Relaxed structures: USi2

Superlattices of USi2 and CaSi2 were built with (001) interfaces. Each has n planes of U and then n of Ca, and n was varied. Each stands free: its atoms and lattice relaxed, so the two kinds of layer share one in-plane lattice. The two pure crystals are given unstrained, in the same structure.

USi2 (I41/amd), relaxed in PBEsol:
{"group": "I4_1/amd", "origin": 2, "cell": {"a": 3.849, "c": 13.982}, "sites": [["Si", "8e", 0, 0.25, 0.2934], ["U", "4a", 0, 0.25, 0.875]]}

CaUSi4 (I-4m2), 1 + 1 superlattice, spin-polarized, relaxed in r2SCAN (doubtful):
{"group": "I-4m2", "cell": {"a": 4.133, "c": 13.742}, "sites": [["Ca", "2c", 0, 0.5, 0.25], ["Si", "4e", 0, 0, 0.0831], ["Si", "4f", 0, 0.5, 0.6649], ["U", "2b", 0, 0, 0.5]]}

CaUSi4 (Pmma), 2 + 2 superlattice, spin-polarized, not the ground state, relaxed in r2SCAN (doubtful):
{"group": "Pmma", "cell": {"a": 4.097, "b": 4.27, "c": 13.498}, "sites": [["Ca", "2e", 0.25, 0, 0.8771], ["Si", "2e", 0.25, 0, 0.291], ["Si", "2e", 0.25, 0, 0.4595], ["Si", "2f", 0.25, 0.5, 0.0433], ["Si", "2f", 0.25, 0.5, 0.2149], ["U", "2f", 0.25, 0.5, 0.6216]]}

CaSi2 (I41/amd), relaxed in PBEsol:
{"group": "I4_1/amd", "origin": 2, "cell": {"a": 4.224, "c": 13.461}, "sites": [["Ca", "4a", 0, 0.25, 0.875], ["Si", "8e", 0, 0.25, 0.29]]}

CaSi2 (I41/amd), relaxed in HSE06:
{"group": "I4_1/amd", "origin": 2, "cell": {"a": 4.271, "c": 13.493}, "sites": [["Ca", "4a", 0, 0.25, 0.875], ["Si", "8e", 0, 0.25, 0.2901]]}
